Relaxed structures from a DFT study of As on Mg's site in MgF2 (P42/mnm)

They can include metastable forms and reference structures, such as a clean host or a free molecule. Learned potentials proposed many of the starting structures, and made any amorphous part.

A periodic cell (AsF128Mg63, charge -3), relaxed in r2SCAN:
192
Lattice="-9.2388 -9.2388 0 9.2388 -9.2388 0 0 -9.2388 12.1788" pbc="T T T"
Mg 0.024 -13.894 0.002
F -3.213 -12.457 0.01
F -5.872 -10.732 -0.001
F -1.376 -10.64 -0.001
Mg -4.622 -9.226 0.004
Mg 0.017 -9.249 0
Mg 4.799 -9.17 0.008
F 1.399 -7.849 0.007
F -5.972 -6.006 0.005
Mg -4.614 -4.635 0.001
Mg 0.002 -4.614 0.006
F 1.391 -3.199 0.011
As 8.38 -10.111 0.069
F 6.862 -8.821 0.262
Mg -2.36 -16.234 1.423
Mg 2.254 -16.243 1.522
F 0.943 -14.725 1.545
F -5.491 -13.028 1.508
F -0.874 -12.911 1.505
F 3.723 -12.949 1.537
Mg -6.809 -11.601 1.531
Mg -2.297 -11.56 1.521
Mg 2.349 -11.535 1.517
F -3.641 -10.123 1.515
F 0.926 -10.147 1.528
F 3.708 -8.352 1.536
F -0.892 -8.342 1.531
Mg -2.289 -6.938 1.528
Mg 2.335 -6.943 1.521
F 0.922 -5.564 1.525
F -3.68 -5.545 1.533
F -3.655 -14.702 1.606
Mg 6.949 -11.573 1.564
F 5.378 -10.307 1.62
F -5.467 -8.331 1.552
F -0.936 -3.837 1.576
F -7.825 -10.132 1.946
F -0.79 -17.062 1.986
Mg 0.015 -18.509 2.856
F -3.285 -17.076 3.028
F 3.246 -15.263 3.044
Mg -0.008 -13.861 3.041
Mg 4.624 -13.878 3.034
F 1.405 -12.45 3.046
F -1.376 -10.639 3.041
F 1.478 -17.074 3.131
F -1.542 -15.024 3.142
Mg -4.592 -13.86 3.08
F -7.759 -12.562 3.061
F 6.035 -12.513 3.098
F -3.208 -12.431 3.073
F -5.745 -10.829 3.127
F 3.17 -10.629 3.093
Mg -4.588 -9.261 3.05
Mg 4.604 -9.268 3.061
Mg 0.018 -9.248 3.061
F -3.19 -7.849 3.058
F 1.411 -7.848 3.053
F -1.367 -6.065 3.072
F 3.231 -6.035 3.056
Mg 0.03 -4.65 3.061
F 7.829 -10.655 3.197
Mg -2.277 -16.185 4.503
Mg -6.912 -11.549 4.539
F 0.945 -19.412 4.604
F -0.905 -17.572 4.608
F 3.746 -17.582 4.578
Mg 2.33 -16.172 4.565
F -3.738 -14.805 4.612
F 0.931 -14.75 4.575
F 5.539 -14.786 4.564
F -5.533 -13.002 4.613
F 3.711 -12.957 4.559
F 8.342 -12.982 4.585
F -0.855 -12.889 4.592
Mg 2.295 -11.564 4.588
Mg 6.934 -11.566 4.601
Mg -2.281 -11.542 4.571
F 0.907 -10.153 4.59
F 5.505 -10.177 4.596
F -3.629 -10.11 4.597
F -0.898 -8.342 4.582
F 3.702 -8.343 4.583
Mg -2.297 -6.946 4.587
Mg 2.327 -6.937 4.576
F 0.921 -5.56 4.59
Mg 0.02 -18.483 6.041
F -1.382 -19.889 6.107
Mg -4.611 -18.478 6.093
F -3.219 -17.072 6.069
F 1.42 -17.074 6.102
F 6.015 -17.065 6.103
F -6.011 -15.28 6.112
F -1.394 -15.256 6.079
F 3.235 -15.27 6.082
F 7.844 -15.25 6.09
Mg -9.224 -13.862 6.098
Mg -4.61 -13.884 6.11
Mg 0.008 -13.867 6.082
Mg 4.626 -13.864 6.065
F -7.814 -12.477 6.08
F -3.214 -12.473 6.078
F 1.409 -12.467 6.108
F 6.027 -12.466 6.11
F -5.985 -10.664 6.086
F -1.391 -10.651 6.087
F 3.233 -10.648 6.093
Mg -4.602 -9.246 6.09
Mg 0.004 -9.241 6.139
F 1.412 -7.838 6.084
F 3.687 -12.968 7.548
F -0.86 -22.132 7.594
Mg -2.279 -20.767 7.612
Mg 2.316 -20.8 7.594
F 0.926 -19.389 7.598
F -3.638 -19.342 7.584
F -5.512 -17.584 7.615
F -0.893 -17.584 7.599
F 3.685 -17.591 7.587
Mg -6.927 -16.179 7.628
Mg -2.29 -16.186 7.582
Mg 2.325 -16.17 7.609
Mg 6.942 -16.167 7.64
F -3.691 -14.784 7.623
F 0.92 -14.791 7.595
F 5.511 -14.752 7.571
F -8.309 -14.747 7.608
F -5.52 -12.965 7.619
F -0.908 -12.986 7.6
Mg -2.309 -11.567 7.597
Mg 2.304 -11.526 7.64
F -3.718 -10.157 7.602
F 0.933 -10.145 7.589
F -0.921 -8.32 7.579
F 7.739 -15.056 9.033
F -1.389 -10.67 9.01
Mg 0.01 -23.081 9.137
F 1.413 -21.679 9.132
F -3.233 -21.623 9.094
F -1.371 -19.877 9.146
F 3.213 -19.888 9.098
Mg -4.587 -18.498 9.132
Mg 0.02 -18.482 9.12
Mg 4.6 -18.474 9.123
F -3.189 -17.088 9.116
F 1.398 -17.071 9.123
F -7.823 -17.039 9.086
F 5.883 -16.985 9.101
F -5.996 -15.265 9.139
F -1.371 -15.294 9.11
F 3.235 -15.263 9.127
Mg -4.608 -13.873 9.148
Mg 0.024 -13.879 9.125
Mg 4.6 -13.798 9.079
F 1.473 -12.552 9.117
F -3.214 -12.482 9.117
F 3.455 -10.8 9.067
Mg -0.016 -9.246 9.321
F 8.251 -17.193 10.253
F 1.328 -10.147 10.266
F 5.616 -14.546 10.523
F 0.936 -23.965 10.631
F 3.718 -22.191 10.646
F 0.93 -19.382 10.649
F 5.475 -19.413 10.589
F -5.472 -17.572 10.627
F 3.637 -17.634 10.63
Mg -2.289 -16.177 10.646
Mg 6.843 -16.058 10.629
F -3.686 -14.79 10.646
F -0.918 -13.036 10.62
Mg -2.267 -11.529 10.65
F -0.883 -22.155 10.664
Mg -2.306 -20.801 10.664
Mg 2.351 -20.768 10.665
F -3.645 -19.359 10.667
F -0.89 -17.579 10.65
Mg -6.964 -16.223 10.672
Mg 2.325 -16.183 10.659
F 0.916 -14.797 10.659
F 3.713 -13.01 10.677
Mg 2.4 -11.584 10.659
F 5.444 -16.437 12.033
F -1.466 -24.423 12.157
F 1.423 -21.684 12.176
F 3.249 -19.856 12.177
F -3.193 -17.078 12.177
F -7.749 -17.01 12.173
F -1.372 -15.293 12.176
F 3.156 -15.227 12.176
Mg 4.689 -13.967 12.174
F -3.237 -12.521 12.171

A periodic cell (AsF128Mg63, charge -2, atomic moments summing to 0.5 μB), relaxed in r2SCAN:
192
Lattice="-9.2388 -9.2388 0 9.2388 -9.2388 0 0 -9.2388 12.1788" pbc="T T T"
F 3.186 -15.267 0.018
F -1.592 -15.132 0.048
Mg 4.587 -13.862 0.001
F -3.23 -12.46 0
F 1.366 -12.444 0.029
F -6.002 -10.675 -0.001
Mg 4.623 -9.26 0
Mg -4.66 -9.219 0.006
Mg -0.013 -9.237 0.001
F 1.374 -7.833 0.005
F 5.923 -7.793 0.015
F -1.415 -6.025 0.005
F 3.206 -6.021 0.004
Mg 4.629 -4.636 0.003
F 1.434 -3.277 0.005
F -1.47 -1.509 0.015
As -8.365 -8.612 0.171
Mg -2.393 -16.144 1.55
F -5.522 -12.964 1.526
F -0.882 -12.954 1.497
F 3.679 -12.961 1.535
Mg -6.912 -11.594 1.529
Mg -2.29 -11.58 1.511
Mg 2.287 -11.554 1.523
Mg 6.942 -11.517 1.508
F -3.683 -10.165 1.514
F 0.901 -10.136 1.527
F -0.925 -8.332 1.524
F 3.656 -8.349 1.518
Mg -2.328 -6.933 1.527
Mg 2.294 -6.927 1.521
F -3.732 -5.546 1.529
F 0.889 -5.545 1.517
F -0.934 -3.747 1.545
Mg 2.318 -16.235 1.609
F -3.776 -14.757 1.556
F 0.951 -14.751 1.587
F 5.483 -10.151 1.554
F -5.398 -8.292 1.602
F -8.238 -10.278 1.8
F -1.174 -17.51 1.898
Mg -0.033 -18.468 3.048
Mg -0.014 -13.854 3.037
Mg 4.615 -13.854 3.042
F -3.221 -12.46 3.05
F 5.999 -12.458 3.043
F -1.399 -10.649 3.041
Mg -0.012 -9.241 3.047
Mg 4.585 -9.23 3.049
F 1.376 -7.834 3.042
Mg -0.01 -4.623 3.04
F -3.396 -16.975 3.112
F 3.238 -15.259 3.094
F -1.481 -15.164 3.087
Mg -4.64 -13.851 3.07
F -7.791 -12.542 3.075
F 1.382 -12.442 3.063
F -5.937 -10.692 3.067
F 7.831 -10.68 3.091
F 3.198 -10.642 3.053
Mg -4.575 -9.267 3.067
F -3.182 -7.857 3.074
F -1.404 -6.028 3.05
F 3.193 -6.016 3.054
F 1.403 -17.081 3.218
F 0.893 -19.393 4.609
F -0.958 -17.564 4.628
F 3.744 -17.562 4.585
Mg -2.336 -16.16 4.561
Mg 2.327 -16.154 4.617
F 5.538 -14.76 4.567
F -3.732 -14.74 4.599
F 0.916 -14.747 4.581
F 3.703 -12.95 4.566
F 8.313 -12.957 4.564
F -5.543 -12.942 4.589
F -0.904 -12.934 4.578
Mg -2.305 -11.56 4.568
Mg 2.298 -11.552 4.579
Mg -6.943 -11.53 4.55
Mg 6.916 -11.543 4.562
F -3.677 -10.146 4.593
F 0.903 -10.146 4.563
F 5.512 -10.136 4.569
F 3.649 -8.354 4.584
F -0.914 -8.332 4.565
Mg -2.303 -6.924 4.586
Mg 2.29 -6.929 4.564
F 0.891 -5.539 4.566
Mg -0.001 -23.079 6.071
F 1.399 -21.674 6.08
F -1.415 -19.869 6.096
Mg -0.019 -18.456 6.086
Mg 4.635 -18.463 6.1
F -3.26 -17.055 6.097
F 1.392 -17.062 6.113
F 6.018 -17.056 6.102
F -6.028 -15.256 6.078
F -1.418 -15.253 6.087
F 3.233 -15.255 6.122
F 7.845 -15.247 6.092
Mg -0.004 -13.865 6.089
Mg -4.641 -13.846 6.103
Mg 4.626 -13.85 6.082
F -3.237 -12.453 6.087
F 1.401 -12.471 6.095
F 6.001 -12.434 6.077
F -1.407 -10.652 6.079
F 3.228 -10.658 6.088
F -6.002 -10.625 6.064
Mg -0.01 -9.243 6.094
Mg 4.603 -9.238 6.09
F 1.377 -7.822 6.07
F 0.923 -10.145 7.545
F -0.94 -22.158 7.558
Mg -2.331 -20.769 7.605
Mg 2.32 -20.722 7.581
F -3.693 -19.355 7.604
F 0.92 -19.321 7.587
F -5.556 -17.586 7.599
F -0.935 -17.565 7.624
F 3.666 -17.592 7.6
Mg -6.95 -16.167 7.591
Mg -2.325 -16.16 7.606
Mg 2.299 -16.175 7.629
Mg 6.95 -16.156 7.645
F 0.875 -14.817 7.596
F -8.319 -14.72 7.58
F -3.698 -14.738 7.604
F 5.556 -14.729 7.586
F -0.92 -12.973 7.601
F -5.547 -12.925 7.614
F 3.728 -12.95 7.583
Mg -2.323 -11.562 7.608
Mg 2.299 -11.547 7.632
F -3.721 -10.143 7.61
F -0.921 -8.324 7.563
F 1.296 -21.497 9.028
F -5.94 -15.279 9.048
Mg -0.005 -22.996 9.078
F -3.223 -21.686 9.129
F -1.398 -19.884 9.135
F 3.22 -19.864 9.137
Mg -4.635 -18.472 9.138
Mg -0.006 -18.48 9.134
Mg 4.614 -18.457 9.14
F -3.23 -17.072 9.126
F 1.382 -17.074 9.148
F -7.854 -17.024 9.092
F 5.851 -16.944 9.074
F -1.412 -15.269 9.133
F 3.211 -15.264 9.133
F 7.839 -15.171 9.13
Mg 0 -13.875 9.129
Mg 4.618 -13.861 9.114
Mg -4.612 -13.837 9.133
F 1.522 -12.656 9.068
F -3.232 -12.458 9.139
F -1.425 -10.69 9.06
F 3.338 -10.726 9.104
Mg -0.032 -9.252 9.179
F 0.977 -10.455 10.189
F 7.995 -17.6 10.294
F 1.273 -23.526 10.408
F 3.688 -22.19 10.638
Mg 2.265 -20.817 10.642
F 5.498 -19.384 10.636
F -5.525 -17.52 10.63
Mg -6.947 -16.032 10.586
F 5.504 -14.754 10.638
F -0.925 -12.988 10.627
Mg 2.333 -11.62 10.632
F -0.914 -22.203 10.663
Mg -2.312 -20.8 10.664
F -3.702 -19.37 10.667
F 0.902 -19.369 10.667
F -0.927 -17.569 10.654
F 3.668 -17.581 10.669
Mg -2.327 -16.165 10.657
Mg 2.3 -16.168 10.665
Mg 6.897 -16.153 10.668
F -3.736 -14.781 10.657
F 0.884 -14.799 10.67
F 3.734 -12.976 10.663
Mg -2.269 -11.498 10.668
F 0.522 -25.328 11.499
Mg 0.076 -23.254 12.116
F 5.963 -21.729 12.176
F -1.401 -19.877 12.173
F 3.2 -19.894 12.171
F -3.221 -17.083 12.176
Mg -0.029 -13.833 12.176

A periodic cell (AsF128Mg63, atomic moments summing to 0.6 μB), relaxed in r2SCAN:
192
Lattice="-9.2388 -9.2388 0 9.2388 -9.2388 0 0 -9.2388 12.1788" pbc="T T T"
F -3.223 -12.455 0.003
F 1.406 -12.47 -0.001
F -6.048 -10.621 0.012
F -1.398 -10.639 0
F 3.229 -10.648 -0.001
Mg -4.624 -9.233 0.009
Mg 0.001 -9.239 0
F -7.773 -7.786 0.002
F -3.227 -7.829 0.001
F 1.399 -7.839 0
F -6.011 -6.013 0.001
F -1.404 -6.008 0.001
Mg -4.619 -4.62 0
Mg -0.002 -4.609 0.009
Mg 4.62 -4.619 0
F -3.227 -3.227 -0.001
F 1.381 -3.181 0.011
As 0 0 -0.001
Mg -2.314 -16.165 1.522
F -3.702 -14.775 1.518
F 0.917 -14.774 1.52
F -5.512 -12.97 1.515
F -0.91 -12.963 1.514
F 3.713 -12.953 1.527
Mg -2.306 -11.553 1.518
Mg 2.313 -11.553 1.519
F 0.914 -10.154 1.511
F 5.532 -10.156 1.521
F -3.698 -10.144 1.514
F -5.53 -8.332 1.543
F -0.911 -8.326 1.511
F 3.723 -8.331 1.515
Mg -2.309 -6.925 1.521
Mg 2.318 -6.931 1.517
F -3.71 -5.526 1.525
F 0.914 -5.535 1.514
F -0.907 -3.703 1.541
Mg 2.346 -16.142 1.566
Mg -6.886 -11.587 1.575
Mg 6.902 -11.582 1.563
F -0.895 -17.584 1.694
F -8.179 -10.266 1.988
F -3.218 -17.078 3.047
F -1.4 -15.261 3.048
Mg 0.003 -13.863 3.044
F -3.215 -12.464 3.038
F 1.404 -12.466 3.038
F -1.394 -10.644 3.033
F 3.226 -10.643 3.037
Mg 0.001 -9.239 3.019
Mg 4.623 -9.242 3.046
F -3.222 -7.834 3.038
F 1.405 -7.843 3.031
F -1.4 -6.014 3.039
F 3.228 -6.027 3.039
F 1.397 -17.043 3.079
F 3.232 -15.248 3.074
Mg -4.613 -13.865 3.052
Mg 4.622 -13.859 3.053
F -7.762 -12.567 3.097
F 6.012 -12.469 3.072
F -5.898 -10.723 3.099
F 7.816 -10.637 3.073
Mg -4.6 -9.252 3.056
Mg 0.014 -4.633 3.055
Mg 0.025 -18.498 3.195
F 0.915 -10.154 4.528
F -0.911 -8.323 4.526
F -0.912 -17.566 4.641
F 3.703 -17.578 4.566
Mg -2.308 -16.17 4.577
Mg 2.313 -16.166 4.593
F -3.701 -14.777 4.568
F 0.913 -14.764 4.572
F 5.529 -14.762 4.569
F -5.51 -12.973 4.586
F -0.908 -12.953 4.562
F 3.709 -12.945 4.566
F 8.34 -12.94 4.567
Mg -6.909 -11.567 4.585
Mg -2.307 -11.555 4.556
Mg 2.313 -11.551 4.56
Mg 6.931 -11.55 4.59
F 5.528 -10.151 4.572
F -3.675 -10.134 4.582
F 3.714 -8.331 4.562
Mg -2.312 -6.924 4.559
Mg 2.315 -6.933 4.556
F 0.898 -5.56 4.579
F 0.927 -19.406 4.694
Mg 0.001 -9.241 6.021
F -1.409 -19.866 6.111
F -3.222 -17.077 6.098
F 1.391 -17.067 6.111
F 5.999 -17.061 6.072
F -6.014 -15.263 6.081
F -1.401 -15.255 6.098
F 3.217 -15.251 6.1
F 7.824 -15.236 6.071
Mg -4.612 -13.867 6.093
Mg 0.001 -13.858 6.09
Mg 4.613 -13.849 6.086
F -7.822 -12.481 6.107
F -3.216 -12.465 6.079
F 1.402 -12.461 6.081
F 6.016 -12.454 6.098
F -5.998 -10.655 6.106
F -1.389 -10.649 6.068
F 3.223 -10.64 6.08
Mg -4.619 -9.239 6.089
Mg 4.62 -9.239 6.089
F 1.411 -7.85 6.068
Mg 0.001 -4.62 6.089
Mg 0.001 -18.476 6.158
F 0.913 -10.15 7.538
F -0.926 -8.311 7.484
F -0.896 -22.156 7.599
Mg -2.313 -20.783 7.622
Mg 2.314 -20.792 7.619
F -3.712 -19.385 7.616
F -5.526 -17.565 7.607
F 3.677 -17.582 7.597
Mg -6.93 -16.167 7.588
Mg -2.311 -16.166 7.619
Mg 2.309 -16.162 7.622
Mg 6.911 -16.149 7.594
F -8.339 -14.777 7.611
F -3.707 -14.771 7.613
F 0.909 -14.763 7.617
F 5.511 -14.744 7.593
F -5.527 -12.954 7.61
F -0.911 -12.952 7.607
F 3.702 -12.94 7.611
Mg -2.311 -11.55 7.586
Mg 2.31 -11.546 7.602
F -3.702 -10.139 7.613
F 0.913 -19.393 7.653
F -0.914 -17.562 7.65
Mg -0.024 -9.218 8.984
Mg -0.012 -23.084 9.124
F -3.226 -21.69 9.139
F 1.401 -21.702 9.14
F -1.403 -19.874 9.148
F 3.223 -19.882 9.141
Mg -4.621 -18.475 9.132
Mg 4.602 -18.464 9.123
F -7.813 -17.08 9.105
F -3.224 -17.073 9.141
F 1.396 -17.072 9.146
F 5.9 -16.994 9.08
F -1.402 -15.251 9.141
F 3.217 -15.252 9.141
F -6.01 -15.248 9.107
F 7.763 -15.148 9.081
Mg -4.621 -13.857 9.126
Mg -0.001 -13.853 9.134
Mg 4.614 -13.851 9.127
F -3.231 -12.468 9.105
F 1.401 -12.455 9.131
F -1.396 -10.672 9.101
F 3.219 -10.638 9.132
Mg 0.001 -18.478 9.16
F 8.184 -17.447 10.19
F 0.897 -10.131 10.485
F 0.908 -24.014 10.638
F 5.531 -19.385 10.636
Mg -6.901 -16.135 10.616
Mg 6.888 -16.129 10.604
Mg -2.345 -11.575 10.613
F -0.912 -22.182 10.664
F 3.711 -22.191 10.654
Mg -2.316 -20.785 10.662
Mg 2.31 -20.792 10.657
F -3.721 -19.385 10.663
F 0.913 -19.39 10.668
F -5.53 -17.561 10.657
F -0.912 -17.563 10.668
F 3.699 -17.572 10.665
Mg -2.311 -16.163 10.66
Mg 2.308 -16.163 10.66
F -3.712 -14.764 10.652
F 0.912 -14.753 10.665
F 5.514 -14.745 10.664
F -0.915 -12.943 10.658
F 3.703 -12.942 10.661
Mg 2.315 -11.551 10.657
F -1.38 -24.535 12.168
Mg 0.003 -23.107 12.169
F 7.773 -19.932 12.176
Mg 4.625 -18.483 12.17
F 6.049 -17.095 12.167
F 3.225 -15.261 12.176

A periodic cell (AsF128Mg63, charge +2, atomic moments summing to 0.9 μB), relaxed in r2SCAN:
192
Lattice="-9.2388 -9.2388 0 9.2388 -9.2388 0 0 -9.2388 12.1788" pbc="T T T"
F -1.375 -15.303 0.001
Mg 0.006 -13.843 0
F -3.223 -12.462 0
F 1.413 -12.473 0
F 6.046 -12.428 0
F 3.232 -10.652 0
F -6.064 -10.612 0
F -1.401 -10.642 -0.001
F 7.9 -10.573 -0.001
Mg -4.601 -9.233 0
Mg 0 -9.238 0
Mg 4.6 -9.243 0
F -7.903 -7.902 0.001
F 6.061 -7.863 0
F -3.233 -7.824 0
F 1.401 -7.833 0
F -6.047 -6.049 0
F -1.413 -6.003 0
F 3.222 -6.013 -0.001
Mg -4.62 -4.619 0
Mg -0.007 -4.633 -0.001
Mg 4.619 -4.618 0
F 1.373 -3.171 -0.001
As 0.003 -0.002 0
F -0.878 -17.6 1.445
Mg -2.386 -16.092 1.524
F 0.913 -14.804 1.509
F -3.731 -14.746 1.519
F -5.51 -12.968 1.519
F -0.915 -12.973 1.52
F 3.717 -12.957 1.522
Mg -6.855 -11.62 1.523
Mg -2.307 -11.547 1.516
Mg 2.309 -11.548 1.52
F -3.731 -10.154 1.52
F 0.914 -10.152 1.508
F -8.36 -10.118 1.458
F 5.564 -10.149 1.508
F -5.564 -8.327 1.509
F -0.915 -8.325 1.508
F 3.731 -8.321 1.519
Mg -2.309 -6.928 1.52
Mg 2.307 -6.927 1.516
F -3.718 -5.52 1.522
F 0.915 -5.502 1.518
F -0.913 -3.67 1.508
Mg 2.382 -16.098 1.598
Mg 6.857 -11.617 1.598
F -3.175 -17.102 3.021
F 1.378 -17.098 3.016
F -1.373 -15.306 3.021
Mg 0.003 -13.858 3.047
F -3.223 -12.462 3.031
F 1.41 -12.475 3.032
F -7.864 -12.411 3.022
F -6.063 -10.614 3.022
F -1.4 -10.64 3.028
F 3.236 -10.648 3.032
F 7.857 -10.615 3.016
Mg -4.617 -9.236 3.047
Mg 0 -9.238 3.014
Mg 4.617 -9.24 3.046
F -3.235 -7.828 3.032
F 1.4 -7.835 3.028
F -1.409 -6.001 3.032
F 3.223 -6.014 3.03
Mg -0.004 -4.617 3.046
F 3.227 -15.251 3.102
Mg -4.62 -13.857 3.061
Mg 4.619 -13.858 3.068
F 6.011 -12.464 3.101
Mg 0.001 -18.479 3.2
Mg -2.31 -11.549 4.546
F 0.915 -10.153 4.527
F -0.915 -8.323 4.528
Mg 2.31 -6.926 4.546
F 0.917 -19.394 4.621
F -0.917 -17.562 4.62
F 3.689 -17.577 4.562
Mg -2.318 -16.16 4.588
Mg 2.307 -16.171 4.609
F -3.706 -14.771 4.556
F 0.901 -14.788 4.562
F 5.53 -14.768 4.575
F -0.915 -12.96 4.558
F -5.532 -12.944 4.558
F 3.708 -12.948 4.575
F 8.338 -12.926 4.561
Mg -6.921 -11.557 4.588
Mg 2.313 -11.552 4.555
Mg 6.931 -11.545 4.609
F -3.72 -10.153 4.558
F 5.549 -10.138 4.561
F 3.72 -8.322 4.558
Mg -2.313 -6.925 4.556
F 0.914 -5.516 4.557
Mg 0 -9.238 6.014
F 1.399 -21.699 6.099
F -1.396 -19.872 6.111
F 3.222 -19.877 6.099
F -3.222 -17.078 6.099
F 1.394 -17.082 6.111
F -6.019 -15.258 6.068
F -1.399 -15.255 6.098
F 3.219 -15.258 6.111
Mg -4.619 -13.858 6.085
Mg 0 -13.858 6.089
Mg 4.619 -13.858 6.093
F -3.219 -12.457 6.067
F 1.399 -12.46 6.08
F 6.019 -12.458 6.11
F -1.394 -10.633 6.068
F 3.222 -10.638 6.079
Mg -4.62 -9.238 6.089
Mg 4.619 -9.238 6.089
F -3.223 -7.838 6.08
F 1.395 -7.843 6.067
F -1.4 -6.016 6.08
Mg 0 -4.619 6.089
Mg -0.001 -18.477 6.164
F -0.915 -22.2 7.622
Mg -2.311 -20.789 7.633
Mg 2.313 -20.791 7.623
F -3.72 -19.392 7.62
F -5.549 -17.577 7.617
F 3.719 -17.562 7.62
Mg -6.931 -16.17 7.57
Mg -2.313 -16.164 7.623
Mg 2.309 -16.166 7.633
Mg 6.921 -16.159 7.591
F -8.338 -14.789 7.617
F -3.709 -14.768 7.603
F 0.914 -14.756 7.62
F 5.532 -14.772 7.622
F -5.53 -12.947 7.603
F -0.902 -12.927 7.616
F 3.706 -12.944 7.621
Mg 2.318 -11.556 7.59
Mg -2.308 -11.545 7.569
F 0.917 -10.154 7.557
F -3.69 -10.139 7.617
F -0.916 -8.322 7.559
F 0.915 -19.393 7.65
F -0.916 -17.562 7.651
Mg 0.001 -9.239 8.979
Mg 0.003 -23.098 9.132
F -3.224 -21.701 9.148
F 1.409 -21.714 9.146
F 3.235 -19.887 9.146
Mg -4.617 -18.475 9.132
Mg 4.617 -18.48 9.131
F -3.236 -17.067 9.146
F -6.011 -15.251 9.077
F 3.223 -15.253 9.148
F -1.41 -15.24 9.146
Mg -4.619 -13.857 9.111
Mg -0.004 -13.857 9.131
Mg 4.619 -13.857 9.117
F -3.227 -12.464 9.076
F -1.401 -19.88 9.15
Mg 0 -18.477 9.164
F -7.86 -17.099 9.163
F 1.4 -17.075 9.15
F 6.065 -17.103 9.158
F 7.865 -15.307 9.159
F 1.374 -12.411 9.156
F -1.38 -10.616 9.163
F 3.176 -10.614 9.156
Mg -6.857 -16.099 10.581
Mg -2.382 -11.617 10.581
F 0.913 -24.045 10.671
F -0.916 -22.213 10.66
F 3.717 -22.196 10.656
Mg -2.308 -20.788 10.662
Mg 2.308 -20.788 10.658
F -3.732 -19.394 10.659
F 0.914 -19.39 10.67
F 5.563 -19.389 10.67
F -5.564 -17.566 10.67
F -0.914 -17.563 10.67
F 3.731 -17.561 10.659
F 8.362 -17.6 10.733
Mg -2.309 -16.167 10.658
Mg 2.307 -16.167 10.662
Mg 6.852 -16.093 10.656
F -3.717 -14.758 10.656
F 0.915 -14.742 10.658
F 5.508 -14.747 10.66
F 3.729 -12.968 10.659
F -0.914 -12.91 10.669
Mg 2.384 -11.621 10.654
F 0.88 -10.118 10.72
